Relaxed structures: Ag3BiSe4

Biaxial strain was applied to Ag3BiSe4 in the (001) plane. Positive strain is tensile. The atoms and the rest of the lattice relaxed, so that the only stress is the imposed one.

Ag3BiSe4 (I-42m), relaxed in vdW-DF-cx (SIESTA):
{"group": "I-42m", "cell": {"a": 6.117, "c": 12.024}, "sites": [["Ag", "2b", 0, 0, 0.5], ["Ag", "4d", 0, 0.5, 0.25], ["Bi", "2a", 0, 0, 0], ["Se", "8i", 0.2379, 0.2379, 0.6316]]}

Ag3BiSe4 (I-42m), -2.4% biaxial strain in the (001) plane, relaxed in r2SCAN (VASP):
{"group": "I-42m", "cell": {"a": 5.957, "c": 12.623}, "sites": [["Ag", "2b", 0, 0, 0.5], ["Ag", "4d", 0, 0.5, 0.25], ["Bi", "2a", 0, 0, 0], ["Se", "8i", 0.2424, 0.2424, 0.6284]]}

Ag3BiSe4 (I-42m), -2.4% biaxial strain in the (001) plane, relaxed in PBEsol (VASP):
{"group": "I-42m", "cell": {"a": 5.9, "c": 12.451}, "sites": [["Ag", "2b", 0, 0, 0.5], ["Ag", "4d", 0, 0.5, 0.25], ["Bi", "2a", 0, 0, 0], ["Se", "8i", 0.2378, 0.2378, 0.6304]]}

Ag3BiSe4 (I-42m), -2.4% biaxial strain in the (001) plane, relaxed in vdW-DF-cx (SIESTA):
{"group": "I-42m", "cell": {"a": 5.968, "c": 12.561}, "sites": [["Ag", "2b", 0, 0, 0.5], ["Ag", "4d", 0, 0.5, 0.25], ["Bi", "2a", 0, 0, 0], ["Se", "8i", 0.2369, 0.2369, 0.6306]]}

Ag3BiSe4 (I-42m), -1.2% biaxial strain in the (001) plane, relaxed in r2SCAN (VASP):
{"group": "I-42m", "cell": {"a": 6.031, "c": 12.385}, "sites": [["Ag", "2b", 0, 0, 0.5], ["Ag", "4d", 0, 0.5, 0.25], ["Bi", "2a", 0, 0, 0], ["Se", "8i", 0.2429, 0.2429, 0.6287]]}

Ag3BiSe4 (I-42m), -1.2% biaxial strain in the (001) plane, relaxed in PBEsol (VASP):
{"group": "I-42m", "cell": {"a": 5.972, "c": 12.211}, "sites": [["Ag", "2b", 0, 0, 0.5], ["Ag", "4d", 0, 0.5, 0.25], ["Bi", "2a", 0, 0, 0], ["Se", "8i", 0.2384, 0.2384, 0.6307]]}

Ag3BiSe4 (I-42m), -1.2% biaxial strain in the (001) plane, relaxed in vdW-DF-cx (SIESTA):
{"group": "I-42m", "cell": {"a": 6.041, "c": 12.296}, "sites": [["Ag", "2b", 0, 0, 0.5], ["Ag", "4d", 0, 0.5, 0.25], ["Bi", "2a", 0, 0, 0], ["Se", "8i", 0.2375, 0.2375, 0.6311]]}

Ag3BiSe4 (I-42m), +1.2% biaxial strain in the (001) plane, relaxed in r2SCAN (VASP):
{"group": "I-42m", "cell": {"a": 6.177, "c": 11.902}, "sites": [["Ag", "2b", 0, 0, 0.5], ["Ag", "4d", 0, 0.5, 0.25], ["Bi", "2a", 0, 0, 0], ["Se", "8i", 0.244, 0.244, 0.6295]]}

Ag3BiSe4 (I-42m), +1.2% biaxial strain in the (001) plane, relaxed in PBEsol (VASP):
{"group": "I-42m", "cell": {"a": 6.117, "c": 11.72}, "sites": [["Ag", "2b", 0, 0, 0.5], ["Ag", "4d", 0, 0.5, 0.25], ["Bi", "2a", 0, 0, 0], ["Se", "8i", 0.2391, 0.2391, 0.6316]]}

Ag3BiSe4 (I-42m), +1.2% biaxial strain in the (001) plane, relaxed in vdW-DF-cx (SIESTA):
{"group": "I-42m", "cell": {"a": 6.188, "c": 11.751}, "sites": [["Ag", "2b", 0, 0, 0.5], ["Ag", "4d", 0, 0.5, 0.25], ["Bi", "2a", 0, 0, 0], ["Se", "8i", 0.2383, 0.2383, 0.6322]]}

Ag3BiSe4 (I-42m), +2.4% biaxial strain in the (001) plane, relaxed in r2SCAN (VASP):
{"group": "I-42m", "cell": {"a": 6.25, "c": 11.653}, "sites": [["Ag", "2b", 0, 0, 0.5], ["Ag", "4d", 0, 0.5, 0.25], ["Bi", "2a", 0, 0, 0], ["Se", "8i", 0.2445, 0.2445, 0.63]]}

Ag3BiSe4 (I-42m), +2.4% biaxial strain in the (001) plane, relaxed in PBEsol (VASP):
{"group": "I-42m", "cell": {"a": 6.19, "c": 11.472}, "sites": [["Ag", "2b", 0, 0, 0.5], ["Ag", "4d", 0, 0.5, 0.25], ["Bi", "2a", 0, 0, 0], ["Se", "8i", 0.2394, 0.2394, 0.6321]]}

Ag3BiSe4 (I-42m), +2.4% biaxial strain in the (001) plane, relaxed in vdW-DF-cx (SIESTA):
{"group": "I-42m", "cell": {"a": 6.261, "c": 11.471}, "sites": [["Ag", "2b", 0, 0, 0.5], ["Ag", "4d", 0, 0.5, 0.25], ["Bi", "2a", 0, 0, 0], ["Se", "8i", 0.2387, 0.2387, 0.6329]]}

Ag3BiSe4 (I-42m), +2.4% biaxial strain in the (001) plane, other dimensions held, relaxed in r2SCAN (VASP):
{"group": "I-42m", "cell": {"a": 6.25, "c": 12.146}, "sites": [["Ag", "2b", 0, 0, 0.5], ["Ag", "4d", 0, 0.5, 0.25], ["Bi", "2a", 0, 0, 0], ["Se", "8i", 0.2457, 0.2457, 0.6288]]}

Ag3BiSe4 (I-42m), +2.4% biaxial strain in the (001) plane, other dimensions held, relaxed in PBEsol (VASP):
{"group": "I-42m", "cell": {"a": 6.19, "c": 11.967}, "sites": [["Ag", "2b", 0, 0, 0.5], ["Ag", "4d", 0, 0.5, 0.25], ["Bi", "2a", 0, 0, 0], ["Se", "8i", 0.2404, 0.2404, 0.631]]}

Ag3BiSe4 (I-42m), +2.4% biaxial strain in the (001) plane, other dimensions held, relaxed in vdW-DF-cx (SIESTA):
{"group": "I-42m", "cell": {"a": 6.261, "c": 12.031}, "sites": [["Ag", "2b", 0, 0, 0.5], ["Ag", "4d", 0, 0.5, 0.25], ["Bi", "2a", 0, 0, 0], ["Se", "8i", 0.2393, 0.2393, 0.6315]]}
